Relaxed structures: Co4NiCu

Films of Co4NiCu with (11-20) faces were cut to different thicknesses. Each has the bulk's composition, and bare surfaces. The in-plane lattice was held at the bulk's, and all atoms relaxed.

The (11-20) surface of Co4NiCu (P3m1), 3.7 Å film, spin-polarized, relaxed in PBEsol:
18
Lattice="12.0909 0 0 0 4.2583 0 0 0 15.4585" pbc="T T F"
Cu 0.988 2.121 6.518
Ni 5.082 2.171 6.58
Co 9.043 2.217 6.57
Co 3.088 3.467 6.638
Co 7.066 3.515 6.586
Co 11.006 3.514 6.62
Cu 0.997 0.022 7.729
Ni 5.088 0.071 7.729
Co 9.032 0.057 7.729
Co 3.083 1.372 7.729
Co 7.094 1.393 7.729
Co 10.979 1.402 7.729
Co 3.088 3.467 8.82
Co 11.006 3.514 8.839
Cu 0.988 2.121 8.941
Ni 5.082 2.171 8.878
Co 9.043 2.217 8.888
Co 7.066 3.515 8.873

The (11-20) surface of Co4NiCu (P3m1), 3.7 Å film, spin-polarized, relaxed in r2SCAN:
18
Lattice="12.2831 0 0 0 4.277 0 0 0 15.4585" pbc="T T F"
Cu 1.029 2.129 6.522
Co 9.158 2.062 6.534
Ni 5.155 2.191 6.566
Co 11.196 3.493 6.601
Co 3.138 3.572 6.59
Co 7.191 3.624 6.59
Cu 1.018 0.008 7.729
Ni 5.152 0.078 7.729
Co 3.135 1.447 7.729
Co 11.163 1.379 7.729
Co 7.138 1.518 7.729
Co 9.207 4.198 7.729
Cu 1.029 2.129 8.937
Co 9.158 2.062 8.924
Ni 5.155 2.191 8.893
Co 11.196 3.493 8.858
Co 3.138 3.572 8.868
Co 7.191 3.624 8.868

The (11-20) surface of Co4NiCu (P3m1), 4.9 Å film, spin-polarized, relaxed in PBEsol:
24
Lattice="12.0909 0 0 0 4.2583 0 0 0 16.6878" pbc="T T F"
Cu 0.996 2.121 6.524
Ni 5.077 2.169 6.582
Co 9.035 2.208 6.614
Co 7.071 3.516 6.617
Co 10.998 3.499 6.64
Co 3.094 3.478 6.67
Cu 1 0.007 7.674
Ni 5.072 0.042 7.701
Co 9.049 0.045 7.689
Co 3.08 1.393 7.682
Co 7.061 1.405 7.689
Co 11.012 1.407 7.687
Cu 1 2.136 9.014
Ni 5.072 2.171 8.987
Co 9.049 2.174 8.998
Co 3.08 3.522 9.006
Co 7.061 3.534 8.999
Co 11.012 3.536 9.001
Co 3.094 1.349 10.018
Co 10.998 1.37 10.048
Ni 5.077 0.04 10.106
Co 9.035 0.079 10.074
Co 7.071 1.387 10.071
Cu 0.996 4.25 10.164

The (11-20) surface of Co4NiCu (P3m1), 4.9 Å film, spin-polarized, relaxed in r2SCAN:
24
Lattice="12.2831 0 0 0 4.277 0 0 0 16.6878" pbc="T T F"
Cu 1.027 2.137 6.533
Ni 5.141 2.175 6.589
Co 9.179 2.166 6.607
Co 3.146 3.546 6.615
Co 7.168 3.543 6.588
Co 11.192 3.512 6.627
Cu 1.02 0.004 7.666
Ni 5.157 0.046 7.691
Co 3.132 1.426 7.686
Co 7.163 1.432 7.679
Co 11.184 1.408 7.669
Co 9.189 4.268 7.679
Cu 1.02 2.142 9.021
Co 9.189 2.13 9.009
Ni 5.157 2.184 8.996
Co 11.184 3.546 9.019
Co 3.132 3.564 9.002
Co 7.163 3.57 9.009
Ni 5.141 0.037 10.099
Co 9.179 0.027 10.081
Co 3.146 1.408 10.073
Co 7.168 1.404 10.099
Co 11.192 1.373 10.06
Cu 1.027 4.275 10.155

The (11-20) surface of Co4NiCu (P3m1), 6.1 Å film, spin-polarized, relaxed in PBEsol:
30
Lattice="12.0909 0 0 0 4.2583 0 0 0 17.9171" pbc="T T F"
Cu 0.996 2.123 6.507
Ni 5.074 2.154 6.594
Co 9.049 2.182 6.582
Co 7.065 3.53 6.6
Co 11.004 3.512 6.621
Co 3.095 3.488 6.656
Cu 0.998 0.008 7.678
Ni 5.075 0.038 7.709
Co 9.042 0.022 7.692
Co 3.078 1.4 7.713
Co 7.08 1.407 7.698
Co 10.993 1.41 7.691
Cu 0.986 2.124 8.959
Ni 5.074 2.135 8.959
Co 9.055 2.146 8.959
Co 3.089 3.544 8.959
Co 7.066 3.56 8.959
Co 10.996 3.561 8.959
Cu 0.998 0.008 10.239
Ni 5.075 0.038 10.208
Co 9.042 0.022 10.226
Co 3.078 1.4 10.204
Co 7.08 1.407 10.22
Co 10.993 1.41 10.226
Ni 5.074 2.154 11.323
Co 9.049 2.182 11.335
Co 3.095 3.488 11.261
Co 7.065 3.53 11.317
Co 11.004 3.512 11.296
Cu 0.996 2.123 11.41

The (11-20) surface of Co4NiCu (P3m1), 6.1 Å film, spin-polarized, relaxed in r2SCAN:
30
Lattice="12.2831 0 0 0 4.277 0 0 0 17.9171" pbc="T T F"
Cu 1.013 2.153 6.509
Ni 5.142 2.138 6.59
Co 9.198 2.158 6.59
Co 3.155 3.508 6.617
Co 7.154 3.544 6.578
Co 11.193 3.554 6.608
Cu 1.029 0.018 7.674
Ni 5.16 0.024 7.707
Co 3.134 1.413 7.712
Co 7.173 1.426 7.682
Co 11.177 1.427 7.69
Co 9.171 4.273 7.683
Cu 1.004 2.144 8.959
Ni 5.166 2.136 8.959
Co 9.196 2.151 8.959
Co 3.139 3.562 8.959
Co 7.177 3.57 8.959
Co 11.167 3.596 8.959
Cu 1.029 0.018 10.243
Ni 5.16 0.024 10.21
Co 3.134 1.413 10.206
Co 7.173 1.426 10.235
Co 11.177 1.427 10.227
Co 9.171 4.273 10.235
Ni 5.142 2.138 11.327
Co 9.198 2.158 11.328
Co 3.155 3.508 11.301
Co 7.154 3.544 11.339
Co 11.193 3.554 11.309
Cu 1.013 2.153 11.408

The (11-20) surface of Co4NiCu (P3m1), 7.4 Å film, spin-polarized, relaxed in PBEsol:
36
Lattice="12.0909 0 0 0 4.2583 0 0 0 19.1463" pbc="T T F"
Cu 0.998 2.128 6.502
Ni 5.074 2.149 6.578
Co 9.044 2.181 6.592
Co 7.058 3.526 6.61
Co 11.005 3.512 6.629
Co 3.103 3.483 6.669
Cu 1.002 0.013 7.669
Ni 5.072 0.043 7.728
Co 9.045 0.015 7.692
Co 3.078 1.398 7.692
Co 7.072 1.41 7.687
Co 10.999 1.414 7.682
Cu 0.991 2.126 8.956
Ni 5.072 2.14 8.952
Co 9.051 2.139 8.963
Co 3.088 3.539 8.992
Co 7.071 3.556 8.975
Co 10.993 3.551 8.963
Ni 5.072 0.011 10.194
Co 9.051 0.01 10.184
Co 3.088 1.41 10.154
Co 7.071 1.427 10.171
Co 10.993 1.422 10.183
Cu 0.991 4.255 10.19
Ni 5.072 2.172 11.419
Cu 1.002 2.142 11.477
Co 9.045 2.144 11.454
Co 3.078 3.527 11.454
Co 7.072 3.539 11.459
Co 10.999 3.544 11.465
Co 3.103 1.354 12.477
Co 7.058 1.397 12.536
Co 11.005 1.383 12.517
Ni 5.074 0.02 12.568
Co 9.044 0.052 12.555
Cu 0.998 4.258 12.644

The (11-20) surface of Co4NiCu (P3m1), 7.4 Å film, spin-polarized, relaxed in r2SCAN:
36
Lattice="12.2831 0 0 0 4.277 0 0 0 19.1463" pbc="T T F"
Cu 1.014 2.143 6.508
Ni 5.138 2.151 6.591
Co 9.202 2.161 6.58
Co 3.157 3.51 6.632
Co 7.158 3.54 6.589
Co 11.189 3.553 6.607
Cu 1.02 0.007 7.665
Ni 5.158 0.036 7.729
Co 3.116 1.407 7.706
Co 7.183 1.429 7.663
Co 11.185 1.431 7.665
Co 9.174 4.263 7.657
Ni 5.175 2.141 8.946
Cu 0.999 2.131 8.962
Co 9.2 2.135 8.957
Co 3.132 3.557 8.984
Co 7.188 3.588 8.968
Co 11.159 3.587 8.96
Ni 5.175 0.003 10.201
Co 3.132 1.418 10.163
Co 7.188 1.449 10.178
Co 11.159 1.449 10.186
Cu 0.999 4.269 10.184
Co 9.2 4.274 10.189
Ni 5.158 2.175 11.417
Co 3.116 3.546 11.44
Cu 1.02 2.145 11.481
Co 9.174 2.125 11.49
Co 7.183 3.567 11.483
Co 11.185 3.569 11.481
Co 3.157 1.372 12.514
Co 11.189 1.414 12.539
Cu 1.014 0.004 12.639
Ni 5.138 0.013 12.555
Co 9.202 0.022 12.566
Co 7.158 1.401 12.557
